Relaxed structures: LaEuPo2

Shear strain was applied to LaEuPo2 between [001] and [100]. The strain is the decrease of the right angle between them, in hundredths of a radian. Indices refer to the conventional cell of the ordered crystal (P4/mmm). On the cubic axes of the simpler crystal in which La and Eu aren't told apart, [001] is of the type <100> and [100] is of the type <110>. Only the atoms relaxed in the strained cells.

LaEuPo2 (P4/mmm), spin-polarized, relaxed in PBEsol+U (VASP):
{"group": "P4/mmm", "cell": {"a": 4.651, "c": 6.573}, "sites": [["Eu", "1d", 0.5, 0.5, 0.5], ["La", "1a", 0, 0, 0], ["Po", "1b", 0, 0, 0.5], ["Po", "1c", 0.5, 0.5, 0]]}

LaEuPo2 (P4/mmm), spin-polarized, relaxed in TM (VASP):
{"group": "P4/mmm", "cell": {"a": 4.645, "c": 6.563}, "sites": [["Eu", "1d", 0.5, 0.5, 0.5], ["La", "1a", 0, 0, 0], ["Po", "1b", 0, 0, 0.5], ["Po", "1c", 0.5, 0.5, 0]]}

LaEuPo2 (P4/mmm), spin-polarized, relaxed in HSEsol (our DFT code):
{"group": "P4/mmm", "cell": {"a": 4.655, "c": 6.591}, "sites": [["Eu", "1d", 0.5, 0.5, 0.5], ["La", "1a", 0, 0, 0], ["Po", "1b", 0, 0, 0.5], ["Po", "1c", 0.5, 0.5, 0]]}

LaEuPo2 (P4/mmm), +0.75% shear strain between [001] and [100], spin-polarized, relaxed in PBEsol (our DFT code):
{"group": "P2/m", "cell": {"a": 4.626, "b": 4.626, "c": 6.538, "beta": 90.43}, "sites": [["Eu", "1h", 0.5, 0.5, 0.5], ["La", "1a", 0, 0, 0], ["Po", "1c", 0, 0, 0.5], ["Po", "1e", 0.5, 0.5, 0]]}

LaEuPo2 (P4/mmm), +0.75% shear strain between [001] and [100], spin-polarized, relaxed in r2SCAN (our DFT code):
{"group": "P2/m", "cell": {"a": 4.714, "b": 4.714, "c": 6.665, "beta": 90.43}, "sites": [["Eu", "1h", 0.5, 0.5, 0.5], ["La", "1a", 0, 0, 0], ["Po", "1c", 0, 0, 0.5], ["Po", "1e", 0.5, 0.5, 0]]}

LaEuPo2 (P4/mmm), +0.75% shear strain between [001] and [100], spin-polarized, relaxed in TM (VASP):
{"group": "P2/m", "cell": {"a": 4.644, "b": 4.644, "c": 6.563, "beta": 90.43}, "sites": [["Eu", "1h", 0.5, 0.5, 0.5], ["La", "1a", 0, 0, 0], ["Po", "1c", 0, 0, 0.5], ["Po", "1e", 0.5, 0.5, 0]]}

LaEuPo2 (P4/mmm), +0.75% shear strain between [001] and [100], spin-polarized, relaxed in HSE06 (our DFT code):
{"group": "P2/m", "cell": {"a": 4.709, "b": 4.709, "c": 6.668, "beta": 90.43}, "sites": [["Eu", "1h", 0.5, 0.5, 0.5], ["La", "1a", 0, 0, 0], ["Po", "1c", 0, 0, 0.5], ["Po", "1e", 0.5, 0.5, 0]]}

LaEuPo2 (P4/mmm), +0.75% shear strain between [001] and [100], spin-polarized, relaxed in HSEsol (our DFT code):
{"group": "P2/m", "cell": {"a": 4.655, "b": 4.655, "c": 6.59, "beta": 90.43}, "sites": [["Eu", "1h", 0.5, 0.5, 0.5], ["La", "1a", 0, 0, 0], ["Po", "1c", 0, 0, 0.5], ["Po", "1e", 0.5, 0.5, 0]]}

LaEuPo2 (P4/mmm), +1.5% shear strain between [001] and [100], spin-polarized, relaxed in PBEsol (our DFT code):
{"group": "P2/m", "cell": {"a": 4.626, "b": 4.626, "c": 6.538, "beta": 90.86}, "sites": [["Eu", "1h", 0.5, 0.5, 0.5], ["La", "1a", 0, 0, 0], ["Po", "1c", 0, 0, 0.5], ["Po", "1e", 0.5, 0.5, 0]]}

LaEuPo2 (P4/mmm), +1.5% shear strain between [001] and [100], spin-polarized, relaxed in r2SCAN (our DFT code):
{"group": "P2/m", "cell": {"a": 4.714, "b": 4.714, "c": 6.665, "beta": 90.86}, "sites": [["Eu", "1h", 0.5, 0.5, 0.5], ["La", "1a", 0, 0, 0], ["Po", "1c", 0, 0, 0.5], ["Po", "1e", 0.5, 0.5, 0]]}

LaEuPo2 (P4/mmm), +1.5% shear strain between [001] and [100], spin-polarized, relaxed in HSE06 (our DFT code):
{"group": "P2/m", "cell": {"a": 4.709, "b": 4.709, "c": 6.668, "beta": 90.86}, "sites": [["Eu", "1h", 0.5, 0.5, 0.5], ["La", "1a", 0, 0, 0], ["Po", "1c", 0, 0, 0.5], ["Po", "1e", 0.5, 0.5, 0]]}

LaEuPo2 (P4/mmm), +1.5% shear strain between [001] and [100], spin-polarized, relaxed in HSEsol (our DFT code):
{"group": "P2/m", "cell": {"a": 4.655, "b": 4.655, "c": 6.59, "beta": 90.86}, "sites": [["Eu", "1h", 0.5, 0.5, 0.5], ["La", "1a", 0, 0, 0], ["Po", "1c", 0, 0, 0.5], ["Po", "1e", 0.5, 0.5, 0]]}

LaEuPo2 (P4/mmm), +2.25% shear strain between [001] and [100], spin-polarized, relaxed in PBEsol (our DFT code):
{"group": "P2/m", "cell": {"a": 4.627, "b": 4.626, "c": 6.538, "beta": 91.29}, "sites": [["Eu", "1h", 0.5, 0.5, 0.5], ["La", "1a", 0, 0, 0], ["Po", "1c", 0, 0, 0.5], ["Po", "1e", 0.5, 0.5, 0]]}

LaEuPo2 (P4/mmm), +2.25% shear strain between [001] and [100], spin-polarized, relaxed in PBEsol+U (VASP):
{"group": "P2/m", "cell": {"a": 4.652, "b": 4.651, "c": 6.573, "beta": 91.29}, "sites": [["Eu", "1h", 0.5, 0.5, 0.5], ["La", "1a", 0, 0, 0], ["Po", "1c", 0, 0, 0.5], ["Po", "1e", 0.5, 0.5, 0]]}

LaEuPo2 (P4/mmm), +2.25% shear strain between [001] and [100], spin-polarized, relaxed in r2SCAN (our DFT code):
{"group": "P2/m", "cell": {"a": 4.714, "b": 4.714, "c": 6.665, "beta": 91.29}, "sites": [["Eu", "1h", 0.5, 0.5, 0.5], ["La", "1a", 0, 0, 0], ["Po", "1c", 0, 0, 0.5], ["Po", "1e", 0.5, 0.5, 0]]}

LaEuPo2 (P4/mmm), +2.25% shear strain between [001] and [100], spin-polarized, relaxed in TM (VASP):
{"group": "P2/m", "cell": {"a": 4.645, "b": 4.644, "c": 6.563, "beta": 91.29}, "sites": [["Eu", "1h", 0.5, 0.5, 0.5], ["La", "1a", 0, 0, 0], ["Po", "1c", 0, 0, 0.5], ["Po", "1e", 0.5, 0.5, 0]]}

LaEuPo2 (P4/mmm), +2.25% shear strain between [001] and [100], spin-polarized, relaxed in HSE06 (our DFT code):
{"group": "P2/m", "cell": {"a": 4.709, "b": 4.709, "c": 6.669, "beta": 91.29}, "sites": [["Eu", "1h", 0.5, 0.5, 0.5], ["La", "1a", 0, 0, 0], ["Po", "1c", 0, 0, 0.5], ["Po", "1e", 0.5, 0.5, 0]]}

LaEuPo2 (P4/mmm), +2.25% shear strain between [001] and [100], spin-polarized, relaxed in HSEsol (our DFT code):
{"group": "P2/m", "cell": {"a": 4.655, "b": 4.655, "c": 6.591, "beta": 91.29}, "sites": [["Eu", "1h", 0.5, 0.5, 0.5], ["La", "1a", 0, 0, 0], ["Po", "1c", 0, 0, 0.5], ["Po", "1e", 0.5, 0.5, 0]]}
